Relaxed structures: AgCd2GaS4

In AgCd2GaS4, one Cd atom in 8 was replaced by Al or Hg. All runs used one cell of 32 atoms, in which the atoms and the lattice relaxed.

Al substituting for Cd in AgCd2GaS4 (I-42m), 1 in 8, relaxed in r2SCAN:
{"group": "I-4", "cell": {"a": 8.221, "c": 22.068}, "sites": [["Ag", "8g", 0.2458, 0.7511, 0.3762], ["Al", "2b", 0, 0, 0.5], ["Cd", "2a", 0, 0, 0], ["Cd", "2c", 0, 0.5, 0.25], ["Cd", "2d", 0, 0.5, 0.75], ["Cd", "4e", 0, 0, 0.243], ["Cd", "4f", 0, 0.5, 0.5004], ["Ga", "8g", 0.2387, 0.7501, 0.6241], ["S", "8g", 0.0154, 0.7553, 0.685], ["S", "8g", 0.0194, 0.2513, 0.9336], ["S", "8g", 0.021, 0.2277, 0.4405], ["S", "8g", 0.0242, 0.742, 0.1783]]}

Al substituting for Cd in AgCd2GaS4 (I-42m), 1 in 8, relaxed in PBEsol:
{"group": "I-4", "cell": {"a": 8.106, "c": 22.101}, "sites": [["Ag", "8g", 0.2444, 0.7524, 0.3769], ["Al", "2b", 0, 0, 0.5], ["Cd", "2a", 0, 0, 0], ["Cd", "2c", 0, 0.5, 0.25], ["Cd", "2d", 0, 0.5, 0.75], ["Cd", "4e", 0, 0, 0.2436], ["Cd", "4f", 0, 0.5, 0.5012], ["Ga", "8g", 0.2405, 0.7496, 0.6246], ["S", "8g", 0.0124, 0.7551, 0.6849], ["S", "8g", 0.0154, 0.2503, 0.9332], ["S", "8g", 0.0181, 0.2305, 0.4399], ["S", "8g", 0.0187, 0.7426, 0.1787]]}

Hg substituting for Cd in AgCd2GaS4 (I-42m), 1 in 8, relaxed in r2SCAN:
{"group": "I-4", "cell": {"a": 8.245, "c": 22.093}, "sites": [["Ag", "8g", 0.2478, 0.7509, 0.8743], ["Cd", "2a", 0, 0, 0], ["Cd", "2c", 0, 0.5, 0.25], ["Cd", "2d", 0, 0.5, 0.75], ["Cd", "4e", 0, 0, 0.2503], ["Cd", "4f", 0, 0.5, 0.5001], ["Ga", "8g", 0.2497, 0.7502, 0.625], ["Hg", "2b", 0, 0, 0.5], ["S", "8g", 0.019, 0.2517, 0.4324], ["S", "8g", 0.0205, 0.7498, 0.6832], ["S", "8g", 0.0215, 0.25, 0.9334], ["S", "8g", 0.0216, 0.7503, 0.1836]]}

Hg substituting for Cd in AgCd2GaS4 (I-42m), 1 in 8, relaxed in PBEsol:
{"group": "I-4", "cell": {"a": 8.127, "c": 22.13}, "sites": [["Ag", "8g", 0.2479, 0.7511, 0.8743], ["Cd", "2a", 0, 0, 0], ["Cd", "2c", 0, 0.5, 0.25], ["Cd", "2d", 0, 0.5, 0.75], ["Cd", "4e", 0, 0, 0.2503], ["Cd", "4f", 0, 0.5, 0], ["Ga", "8g", 0.2496, 0.7502, 0.625], ["Hg", "2b", 0, 0, 0.5], ["S", "8g", 0.0152, 0.2515, 0.4323], ["S", "8g", 0.0167, 0.7497, 0.6831], ["S", "8g", 0.0176, 0.2501, 0.9333], ["S", "8g", 0.0179, 0.7503, 0.1834]]}
